Relaxed structures: SnPbBr4

Shear strain was applied to SnPbBr4 between [010] and [001]. The strain is the decrease of the right angle between them, in hundredths of a radian. Indices refer to the conventional cell of the ordered crystal (P2/m). On the hexagonal axes of the simpler crystal in which Sn and Pb aren't told apart, [001] is of the type <10-10> and [010] is of the type <11-20>. Only the atoms relaxed in the strained cells.

SnPbBr4 (P2/m), relaxed in rev-vdW-DF2 (VASP):
{"group": "P2/m", "cell": {"a": 6.292, "b": 4.367, "c": 7.564, "beta": 90.01}, "sites": [["Br", "2m", 0.2703, 0, 0.6707], ["Br", "2n", 0.267, 0.5, 0.1627], ["Pb", "1f", 0, 0.5, 0.5], ["Sn", "1a", 0, 0, 0]]}

SnPbBr4 (P2/m), +1.8% shear strain between [010] and [001], relaxed in rev-vdW-DF2 (VASP):
{"group": "P-1", "cell": {"a": 4.368, "b": 6.293, "c": 7.564, "alpha": 89.99, "beta": 88.97, "gamma": 90.0}, "sites": [["Br", "2i", 0.0033, 0.2702, 0.3293], ["Br", "2i", 0.4969, 0.7331, 0.1628], ["Pb", "1f", 0.5, 0, 0.5], ["Sn", "1a", 0, 0, 0]]}

SnPbBr4 (P2/m), +3.6% shear strain between [010] and [001], relaxed in rev-vdW-DF2 (VASP):
{"group": "P-1", "cell": {"a": 4.368, "b": 6.293, "c": 7.565, "alpha": 89.99, "beta": 87.94, "gamma": 90.0}, "sites": [["Br", "2i", 0.0066, 0.2702, 0.3292], ["Br", "2i", 0.4938, 0.7331, 0.1629], ["Pb", "1f", 0.5, 0, 0.5], ["Sn", "1a", 0, 0, 0]]}

SnPbBr4 (P2/m), +5.4% shear strain between [010] and [001], relaxed in rev-vdW-DF2 (VASP):
{"group": "P-1", "cell": {"a": 4.369, "b": 6.293, "c": 7.567, "alpha": 89.99, "beta": 86.91, "gamma": 90.0}, "sites": [["Br", "2i", 0.01, 0.2702, 0.329], ["Br", "2i", 0.4907, 0.7332, 0.163], ["Pb", "1f", 0.5, 0, 0.5], ["Sn", "1a", 0, 0, 0]]}
